Al2Sn (I4/mmm)

This crystal was derived from Al2Pb (I4/mmm; itself made from Al by substitution) by replacing Pb by Sn.

Method
Structure relaxed by PBE in the program ABINIT. Relaxed separately: the machine-learned potential PET-OMAD-S, r2SCAN (VASP) and PBE+D3(BJ) (GPAW).

Computing times, on virtual CPUs of a shared server
Method | k-points | One run
PBE (ABINIT) | 12×12×12 | 3.2 min on 2 CPUs
PBE+D3(BJ) (GPAW) | 12×12×12 | not given
r2SCAN (VASP) | 12×12×12 | not given
PET-OMAD-S | n/a | under 1 s on 1 CPU
One run is the wall time to compute the 3-atom cell from scratch, at fixed geometry with those k-points, plus any analysis of its bands, orbitals and charges, which differs between methods.

A machine-learned potential finds that this structure, once disturbed, distorts and gains at least 27 meV per atom. The density of states is a broadened average over interpolated bands, and can be 20% or more from the value at the Fermi level itself.

Properties
Formation energy (eV/atom): PBE gives 0.156, PET-OMAD-S gives 0.121, r2SCAN gives 0.248, PBE+D3(BJ) gives 0.135
Volume per atom (Å³): PBE gives 20.78, PET-OMAD-S gives 19.86, r2SCAN gives 19.96, PBE+D3(BJ) gives 19.80
Bulk modulus (GPa): PET-OMAD-S gives 60
Density of states at E_F (states/eV per atom): PBE gives 0.43, r2SCAN gives 0.39, PBE+D3(BJ) gives 0.42
Shear modulus (GPa): PET-OMAD-S gives 11
Debye temperature from elasticity (K): PET-OMAD-S gives 191
Highest phonon at Γ (cm⁻¹): PET-OMAD-S gives 259

It has no band gap in PBE, and the states at the Fermi level are mainly Sn p, Al p and Al s. With 15×15×15 k-points in place of 12×12×12, PBE gives a density of states at E_F of 0.47 states/eV per atom.

Stability
At 0 K, local-orbital rev-vdW-DF2 in the program CP2K finds it unstable, with imaginary vibration at the zone centre (down to 36i cm⁻¹). In PBE it is unstable against its elements.

Structure
The crystal is tetragonal (I4/mmm). Its primitive cell in POSCAR format:
Al2Sn
1.0
0 -3.0722 0
-3.0722 0 0
1.5361 -1.5361 -6.6042
Al Sn
2 1
Direct
0.8191 0.1809 0.3617
0.1809 0.8191 0.6383
0.5 0.5 0